Relaxed structures: Ga5Al3As8

The Al and Ga atoms of Ga5Al3As8 were arranged in different patterns on the sites that they share. All patterns used one cell of 16 atoms with 8 of these sites, and the atoms and the lattice relaxed.

Ga5Al3As8 (P3m1), P3m1 order with 25% unlike pairs, relaxed in PBE (VASP):
{"group": "P3m1", "cell": {"a": 4.05, "c": 26.653}, "sites": [["Al", "1a", 0, 0, 0.2498], ["Al", "1a", 0, 0, 0.7495], ["Al", "1c", "2/3", "1/3", 0.625], ["As", "1a", 0, 0, 0.0936], ["As", "1a", 0, 0, 0.3433], ["As", "1a", 0, 0, 0.5941], ["As", "1a", 0, 0, 0.8429], ["As", "1c", "2/3", "1/3", 0.219], ["As", "1c", "2/3", "1/3", 0.4688], ["As", "1c", "2/3", "1/3", 0.7184], ["As", "1c", "2/3", "1/3", 0.9684], ["Ga", "1a", 0, 0, 0.5004], ["Ga", "1a", 0, 0, 0.9999], ["Ga", "1c", "2/3", "1/3", 0.1252], ["Ga", "1c", "2/3", "1/3", 0.3751], ["Ga", "1c", "2/3", "1/3", 0.8747]]}

Ga5Al3As8 (P3m1), P3m1 order with 38% unlike pairs, relaxed in PBE (VASP):
{"group": "P3m1", "cell": {"a": 4.05, "c": 26.654}, "sites": [["Al", "1a", 0, 0, 0.2497], ["Al", "1a", 0, 0, 0.4995], ["Al", "1a", 0, 0, 0.7493], ["As", "1a", 0, 0, 0.0936], ["As", "1a", 0, 0, 0.3432], ["As", "1a", 0, 0, 0.593], ["As", "1a", 0, 0, 0.8429], ["As", "1c", "2/3", "1/3", 0.2189], ["As", "1c", "2/3", "1/3", 0.4688], ["As", "1c", "2/3", "1/3", 0.7186], ["As", "1c", "2/3", "1/3", 0.9683], ["Ga", "1a", 0, 0, 0.9998], ["Ga", "1c", "2/3", "1/3", 0.1252], ["Ga", "1c", "2/3", "1/3", 0.3751], ["Ga", "1c", "2/3", "1/3", 0.6249], ["Ga", "1c", "2/3", "1/3", 0.8747]]}

Ga5Al3As8 (P3m1), P3m1 order with 12% unlike pairs, relaxed in PBE (VASP):
{"group": "P3m1", "cell": {"a": 4.05, "c": 26.653}, "sites": [["Al", "1a", 0, 0, 0.2497], ["Al", "1c", "2/3", "1/3", 0.1251], ["Al", "1c", "2/3", "1/3", 0.3742], ["As", "1a", 0, 0, 0.0942], ["As", "1a", 0, 0, 0.3431], ["As", "1a", 0, 0, 0.593], ["As", "1a", 0, 0, 0.8436], ["As", "1c", "2/3", "1/3", 0.2185], ["As", "1c", "2/3", "1/3", 0.4676], ["As", "1c", "2/3", "1/3", 0.7183], ["As", "1c", "2/3", "1/3", 0.9689], ["Ga", "1a", 0, 0, 0.0005], ["Ga", "1a", 0, 0, 0.4994], ["Ga", "1a", 0, 0, 0.7498], ["Ga", "1c", "2/3", "1/3", 0.6245], ["Ga", "1c", "2/3", "1/3", 0.8751]]}
